Relaxed structures: LiBC

A uniaxial stress strained LiBC along [1-100]. Positive strain is tensile. The atoms and the rest of the lattice relaxed, so that the only stress is the imposed one.

LiBC (P63/mmc), -0.5% uniaxial strain along [1-100], relaxed in PBEsol (Quantum ESPRESSO):
{"group": "Cmcm", "cell": {"a": 2.741, "b": 4.721, "c": 6.943}, "sites": [["B", "4c", 0, 0.334, 0.75], ["C", "4c", 0, 0.3324, 0.25], ["Li", "4a", 0, 0, 0]]}

LiBC (P63/mmc), -0.5% uniaxial strain along [1-100], relaxed in PBE (VASP):
{"group": "Cmcm", "cell": {"a": 2.751, "b": 4.737, "c": 7.022}, "sites": [["B", "4c", 0, 0.3341, 0.75], ["C", "4c", 0, 0.3324, 0.25], ["Li", "4a", 0, 0, 0]]}

LiBC (P63/mmc), +0.5% uniaxial strain along [1-100], relaxed in PBEsol (Quantum ESPRESSO):
{"group": "Cmcm", "cell": {"a": 2.737, "b": 4.768, "c": 6.943}, "sites": [["B", "4c", 0, 0.3326, 0.25], ["C", "4c", 0, 0.3342, 0.75], ["Li", "4a", 0, 0, 0]]}

LiBC (P63/mmc), +0.5% uniaxial strain along [1-100], relaxed in PBE (VASP):
{"group": "Cmcm", "cell": {"a": 2.747, "b": 4.784, "c": 7.024}, "sites": [["B", "4c", 0, 0.3325, 0.25], ["C", "4c", 0, 0.3343, 0.75], ["Li", "4a", 0, 0, 0]]}

LiBC (P63/mmc), +1% uniaxial strain along [1-100], relaxed in PBEsol (Quantum ESPRESSO):
{"group": "Cmcm", "cell": {"a": 2.735, "b": 4.792, "c": 6.944}, "sites": [["B", "4c", 0, 0.3318, 0.25], ["C", "4c", 0, 0.3351, 0.75], ["Li", "4a", 0, 0, 0]]}

LiBC (P63/mmc), +1% uniaxial strain along [1-100], relaxed in PBE (VASP):
{"group": "Cmcm", "cell": {"a": 2.745, "b": 4.808, "c": 7.024}, "sites": [["B", "4c", 0, 0.3317, 0.25], ["C", "4c", 0, 0.3352, 0.75], ["Li", "4a", 0, 0, 0]]}

LiBC (P63/mmc), +1% uniaxial strain along [1-100], other dimensions held, relaxed in PBEsol (Quantum ESPRESSO):
{"group": "Cmcm", "cell": {"a": 2.739, "b": 4.792, "c": 6.943}, "sites": [["B", "4c", 0, 0.332, 0.25], ["C", "4c", 0, 0.3349, 0.75], ["Li", "4a", 0, 0, 0]]}

LiBC (P63/mmc), +1% uniaxial strain along [1-100], other dimensions held, relaxed in PBE (VASP):
{"group": "Cmcm", "cell": {"a": 2.749, "b": 4.808, "c": 7.023}, "sites": [["B", "4c", 0, 0.3319, 0.25], ["C", "4c", 0, 0.335, 0.75], ["Li", "4a", 0, 0, 0]]}
